Computed properties of Ag3AsSe4 (Pmn21)

Ag3AsSe4 was derived from Ag3PSe4 (Pmn21) by replacing P by As.

How was it computed?
VASP relaxed the cell in r2SCAN, with PBE PAW potentials (As, Se, Ag), a 450 eV cutoff, Gaussian smearing of 0.02 eV. That geometry also served for G0W0@r2SCAN (VASP). A copy was also relaxed with PBEsol (VASP).

Computing times, on virtual CPUs of a shared Intel Xeon server
Method | k-points | One run
r2SCAN (VASP) | 3×3×4 | 3.9 min on 2 CPUs
PBEsol (VASP) | 3×3×4 | 3.7 min on 1 CPU
HSE06 (VASP) | 2×2×2 | 3.4 min on 16 CPUs
HSE03 (VASP) | 2×2×2 | 2.6 min on 16 CPUs
G0W0@r2SCAN (VASP) | 2×2×2 | 29 min on 16 CPUs
evGW0@r2SCAN (VASP) | 1×1×2 | 7.6 min on 16 CPUs
One run is the wall time to compute the 16-atom cell from scratch, at fixed geometry with those k-points, plus any analysis of its bands, orbitals and charges, which differs between methods.

The G0W0@r2SCAN gap is rough, as its basis and k-mesh aren't fully converged.

Where are the atoms?
Orthorhombic, Pmn21 (No. 31), with a = 8.085 Å, b = 7.416 Å, c = 6.747 Å
As 2a (0, 0.195, 0.539)
Se 2a (0, 0.916, 0.372), 2a (0, 0.185, 0.888), 4b (0.233, 0.365, 0.439)
Ag 2a (0, 0.836, 0.948), 4b (0.292, 0.283, 0.068)

As has 4 Se at 2.36 Å.

What is known of its stability?
At 0 K, PBEsol finds a vibration that is very soft or unstable.

What does the calculation predict?
Property | Method and value
Band gap (eV) | r2SCAN gives 0.32, G0W0@r2SCAN gives 0.80, PBEsol gives 0.00
Formation energy (eV/atom) | r2SCAN gives −0.113, PBEsol gives −0.027
Volume per atom (Å³) | r2SCAN gives 25.28, PBEsol gives 24.21
Bulk modulus (GPa) | r2SCAN gives 37
Harmonic-mean electron mass (m_e) | r2SCAN gives 0.114
Shear modulus (GPa) | r2SCAN gives 11

In r2SCAN the gap is nearly direct; the valence edge is mainly Se p and Ag d. The self-consistent evGW0@r2SCAN in the program VASP gives a band gap of 0.80 eV.